Computed properties of TaFePt2 (I4/mmm)

The starting structure is a calculated one from the Alexandria database (agm003190052).

We optimised the atoms and lattice with plane-wave PBEsol in our DFT code, keeping the symmetry. We then ran the hybrid HSE06 (our DFT code) on the result. For comparison we relaxed it with the machine-learned potential MACE-MPA-0 and r2SCAN (VASP).

Computing times, on virtual CPUs of a shared AMD EPYC server
Method | k-points | One run
PBEsol (our DFT code) | 13×13×13 | 58 s on 1 CPU
v2-sregTM (VASP) | 13×13×13 | not given
r2SCAN (VASP) | 13×13×13 | not given
HSE06 (our DFT code) | 12×12×12 | 41 s on 16 CPUs
HISS (our DFT code) | 12×12×12 | 39 s on 16 CPUs
MACE-MPA-0 | n/a | under 1 s on 1 CPU
PBEsol+DMFT (w2dynamics) | 10×10×10 | not given
One run is the wall time to compute the 4-atom cell from scratch, at fixed geometry with those k-points, plus any analysis of its bands, orbitals and charges, which differs between methods. DMFT's k-points and times are for primitive cells, which can have fewer atoms, and one run covers its bands and all the iterations of its loop.

The Fermi velocity is from interpolated bands, which at times puts it 10 to 20% too low. HSE06 tends to make a metal's bands too wide and its moments too large, so a GGA is often nearer to measurement. The density of states is a broadened average over interpolated bands, and can be 20% or more from the value at the Fermi level itself. Bulk TaFePt2 was computed with parallel spins. At its relaxed geometry under PBEsol, the lower of two antiparallel starts ends about 125 meV per magnetic atom higher, and no other order was tried.

Property | PBEsol | HSE06 | MACE-MPA-0 | r2SCAN
Formation energy (eV/atom) | −0.577 | n/a | −0.562 | −0.609
Spin moment per atom (μB) | 0.55 | 0.70 | n/a | 0.65
Volume per atom (Å³) | 14.47 | n/a | 15.00 | 14.91
Bulk modulus (GPa) | 265 | n/a | 250 | n/a
Density of states at E_F (states/eV per atom) | 0.62 | 0.28 | n/a | 0.45
Shear modulus (GPa) | 131 | n/a | 116 | n/a
Debye temperature from elasticity (K) | 368 | n/a | 348 | n/a
Highest phonon at Γ (cm⁻¹) | 224 | n/a | 203 | n/a
Mean Fermi velocity (10⁵ m/s) | 3.6 | n/a | n/a | 4.5

It has no band gap in PBEsol. It has none in HSE06 or HISS either. The force field EAM disagrees on the shear modulus, giving 56 GPa. Dynamical mean-field theory (PBEsol+DMFT in w2dynamics; U = 6.6 eV and J = 0.82 eV on Fe d) describes the paramagnet at 600 K. Such results depend on U and J. The paramagnet is a bad metal, in which d electrons of Fe scatter too strongly to form quasiparticles, so it has no mass enhancement. It has unscreened d moments of up to 1.9 μB.

At 0 K, PBEsol finds no imaginary vibration at the zone centre.

The crystal is tetragonal (I4/mmm). Its primitive cell in extended XYZ format, in Å:
4
Lattice="-1.9145 1.9145 3.9483 1.9145 -1.9145 3.9483 1.9145 1.9145 -3.9483" pbc="T T T"
Fe 0 0 3.948
Ta 0 0 0
Pt 0 1.914 1.974
Pt 1.914 0 1.974